Relaxed structures: La3Pd4Ga4

In La3Pd4Ga4, a fraction x of the Pd atoms was replaced by Pt. Every composition used one cell of 11 atoms with 4 of these sites, and the atoms and the lattice relaxed.

La3Pd4Ga4 (Immm), relaxed in PBEsol:
{"group": "Immm", "cell": {"a": 3.982, "b": 4.417, "c": 25.947}, "sites": [["Ga", "4i", 0, 0, 0.4507], ["Ga", "4j", 0, 0.5, 0.304], ["La", "2a", 0, 0, 0], ["La", "4j", 0, 0.5, 0.1462], ["Pd", "4i", 0, 0, 0.2535], ["Pd", "4j", 0, 0.5, 0.402]]}

La3Pd3PtGa4 (Imm2), relaxed in HSE06:
{"group": "Imm2", "cell": {"a": 4.087, "b": 4.461, "c": 26.036}, "sites": [["Ga", "2a", 0, 0, 0.45], ["Ga", "2a", 0, 0, 0.5496], ["Ga", "2b", 0, 0.5, 0.3025], ["Ga", "2b", 0, 0.5, 0.6975], ["La", "2a", 0, 0, 0.0003], ["La", "2b", 0, 0.5, 0.148], ["La", "2b", 0, 0.5, 0.8525], ["Pd", "2a", 0, 0, 0.253], ["Pd", "2b", 0, 0.5, 0.4008], ["Pd", "2b", 0, 0.5, 0.599], ["Pt", "2a", 0, 0, 0.7468]]}

La3Pd2Pt2Ga4 (Immm), relaxed in r2SCAN:
{"group": "Immm", "cell": {"a": 4.158, "b": 4.413, "c": 25.693}, "sites": [["Ga", "4i", 0, 0, 0.4509], ["Ga", "4j", 0, 0.5, 0.3021], ["La", "2a", 0, 0, 0], ["La", "4j", 0, 0.5, 0.1452], ["Pd", "4i", 0, 0, 0.2515], ["Pt", "4j", 0, 0.5, 0.4009]]}

La3Pd2Pt2Ga4 (Immm), relaxed in HSE06:
{"group": "Immm", "cell": {"a": 4.044, "b": 4.495, "c": 25.876}, "sites": [["Ga", "4i", 0, 0, 0.45], ["Ga", "4j", 0, 0.5, 0.3033], ["La", "2a", 0, 0, 0], ["La", "4j", 0, 0.5, 0.1453], ["Pd", "4i", 0, 0, 0.2532], ["Pt", "4j", 0, 0.5, 0.402]]}

La3PdPt3Ga4 (Imm2), relaxed in HSE06:
{"group": "Imm2", "cell": {"a": 4.093, "b": 4.456, "c": 25.801}, "sites": [["Ga", "2a", 0, 0, 0.4499], ["Ga", "2a", 0, 0, 0.5498], ["Ga", "2b", 0, 0.5, 0.3029], ["Ga", "2b", 0, 0.5, 0.6971], ["La", "2a", 0, 0, 0.0003], ["La", "2b", 0, 0.5, 0.1462], ["La", "2b", 0, 0.5, 0.8542], ["Pd", "2a", 0, 0, 0.2527], ["Pt", "2a", 0, 0, 0.7472], ["Pt", "2b", 0, 0.5, 0.4013], ["Pt", "2b", 0, 0.5, 0.5984]]}

La3Pt4Ga4 (Immm), relaxed in r2SCAN:
{"group": "Immm", "cell": {"a": 4.172, "b": 4.374, "c": 25.799}, "sites": [["Ga", "4i", 0, 0, 0.4509], ["Ga", "4j", 0, 0.5, 0.3028], ["La", "2a", 0, 0, 0], ["La", "4j", 0, 0.5, 0.146], ["Pt", "4i", 0, 0, 0.2515], ["Pt", "4j", 0, 0.5, 0.4008]]}

La3Pt4Ga4 (Immm), relaxed in HSE06:
{"group": "Immm", "cell": {"a": 4.067, "b": 4.359, "c": 26.359}, "sites": [["Ga", "4i", 0, 0, 0.4511], ["Ga", "4j", 0, 0.5, 0.3044], ["La", "2a", 0, 0, 0], ["La", "4j", 0, 0.5, 0.1449], ["Pt", "4i", 0, 0, 0.2519], ["Pt", "4j", 0, 0.5, 0.4009]]}
